Relaxed structures: La5Ru2Zn

In La5Ru2Zn, one La atom in 20 (3-fold site) was replaced by Ba or Hf. All runs used one cell of 32 atoms, in which the atoms and the lattice relaxed.

La5Ru2Zn (Fmmm), relaxed in PBEsol:
{"group": "Fmmm", "cell": {"a": 11.074, "b": 11.085, "c": 13.689}, "sites": [["La", "8e", 0.25, 0.25, 0], ["La", "16m", 0, 0.1646, 0.366], ["La", "16n", 0.1647, 0, 0.1339], ["Ru", "8g", 0.1378, 0, 0.5], ["Ru", "8h", 0, 0.1377, 0], ["Zn", "8f", 0.25, 0.25, 0.25]]}

Ba substituting for La (3-fold site) in La5Ru2Zn (Fmmm), 1 in 20, relaxed in PBEsol:
32
Lattice="3.9105 3.9105 -6.8743 3.969 3.969 6.9401 7.8123 -7.8123 0" pbc="T T T"
La 10.411 -1.308 -5.092
La 5.242 1.336 -5.019
Zn 11.745 -3.87 -3.43
Zn 7.849 0.027 -3.43
La 9.192 -2.527 -1.824
La 5.237 -1.258 -1.847
La 13.039 -1.299 -1.772
La 2.648 1.331 -1.847
La 10.419 1.321 -1.772
La 6.492 2.586 -1.758
Ru 8.898 -5.008 -0.1
Ru 6.71 -2.82 -0.1
Ru 10.739 -0.979 -0.085
Ru 2.82 -1.086 0.036
Ru 5.001 1.095 0.036
Ru 12.882 1.163 0.026
La 11.701 -3.869 0.112
La 7.85 -0.018 0.112
Ru 8.92 2.858 0.088
Ru 6.765 5.014 0.088
La 5.164 -1.275 1.827
La 2.631 1.258 1.827
La 13.1 -1.206 1.868
La 10.513 1.381 1.868
La 6.608 2.702 1.905
Ba 9.089 -2.63 2.119
Zn 7.808 0.134 3.529
Zn 4.04 3.901 3.529
La 10.59 -1.129 5.083
La 5.174 1.268 5.126
La 11.785 -3.838 6.884
La 7.881 0.066 6.884

Ba substituting for La (3-fold site) in La5Ru2Zn (Fmmm), 1 in 20, relaxed in r2SCAN:
32
Lattice="3.9334 3.9334 -6.9966 4.1101 4.1101 7.1977 7.9195 -7.9195 0" pbc="T T T"
La 10.509 -1.37 -5.247
La 5.417 1.457 -5.103
Zn 11.898 -3.889 -3.462
Zn 7.99 0.019 -3.462
La 9.364 -2.516 -1.815
La 5.379 -1.289 -1.849
La 2.67 1.42 -1.849
La 13.208 -1.311 -1.689
La 10.568 1.329 -1.689
La 6.471 2.512 -1.653
Ru 9.058 -5.083 -0.13
Ru 6.796 -2.821 -0.13
Ru 10.943 -0.936 -0.081
Ru 2.854 -1.106 0.118
Ru 5.112 1.152 0.05
Ru 13.146 1.267 0.134
La 11.875 -3.905 0.244
La 7.974 -0.004 0.244
Ru 9.103 2.914 0.259
Ru 6.874 5.143 0.259
La 5.243 -1.291 1.9
La 2.669 1.283 1.9
La 13.391 -1.18 1.976
La 10.699 1.512 1.976
La 6.829 2.869 2.054
Ba 9.233 -2.646 2.242
Zn 7.944 0.193 3.7
Zn 4.153 3.984 3.7
La 10.843 -1.036 5.276
La 5.172 1.213 5.406
La 8.071 0.168 7.066
La 4.128 4.112 7.066

Hf substituting for La (3-fold site) in La5Ru2Zn (Fmmm), 1 in 20, relaxed in PBEsol:
32
Lattice="3.8919 3.8919 -6.734 3.9152 3.9152 6.7613 7.837 -7.837 0" pbc="T T T"
La 11.728 -3.935 -6.713
La 7.82 -0.028 -6.713
La 5.184 1.266 -4.96
La 10.537 -1.218 -4.862
Zn 7.796 -0.033 -3.355
Zn 3.886 3.878 -3.355
La 13.014 -1.268 -1.856
La 10.487 1.259 -1.856
La 5.172 -1.32 -1.812
La 2.598 1.253 -1.812
La 6.502 2.584 -1.825
La 9.024 -2.732 -1.735
Ru 2.842 -1.076 -0.098
La 11.748 -3.9 0.02
La 7.855 -0.007 0.02
Ru 4.984 1.065 0.032
Ru 8.925 2.822 -0.02
Ru 6.74 5.006 -0.02
Ru 10.611 -1.144 0.118
Ru 12.803 1.048 0.05
Ru 8.953 -4.911 0.174
Ru 6.845 -2.802 0.174
Hf 9.114 -2.641 1.695
La 12.986 -1.301 1.846
La 10.454 1.23 1.846
La 6.571 2.652 1.813
La 5.233 -1.263 1.856
La 2.655 1.314 1.856
Zn 11.641 -3.866 3.328
Zn 7.89 -0.114 3.328
La 10.339 -1.417 4.894
La 5.18 1.261 4.884

Hf substituting for La (3-fold site) in La5Ru2Zn (Fmmm), 1 in 20, relaxed in r2SCAN:
32
Lattice="3.8742 3.8742 -6.7896 4.0792 4.0792 7.0271 7.9652 -7.9652 0" pbc="T T T"
La 7.863 -0.101 -6.776
La 3.882 3.88 -6.776
La 5.313 1.33 -5.04
La 10.678 -1.27 -4.866
Zn 11.846 -4.063 -3.334
Zn 7.884 -0.102 -3.334
La 5.234 -1.35 -1.774
La 2.632 1.252 -1.774
La 13.246 -1.307 -1.713
La 10.641 1.298 -1.713
La 6.49 2.507 -1.744
La 9.107 -2.841 -1.623
Ru 2.889 -1.094 -0.091
La 11.937 -3.945 0.138
La 8.003 -0.011 0.138
Ru 5.081 1.098 0.059
Ru 9.099 2.873 0.116
Ru 6.855 5.116 0.116
Ru 10.782 -1.166 0.246
Ru 13.045 1.097 0.193
Ru 9.124 -4.962 0.314
Ru 6.986 -2.823 0.314
Hf 9.312 -2.635 1.815
La 5.358 -1.271 1.941
La 2.711 1.375 1.941
La 6.813 2.83 1.891
La 13.22 -1.286 2.02
La 10.662 1.273 2.02
Zn 11.925 -3.893 3.516
Zn 8.054 -0.023 3.516
La 10.522 -1.426 5.146
La 5.265 1.283 5.102
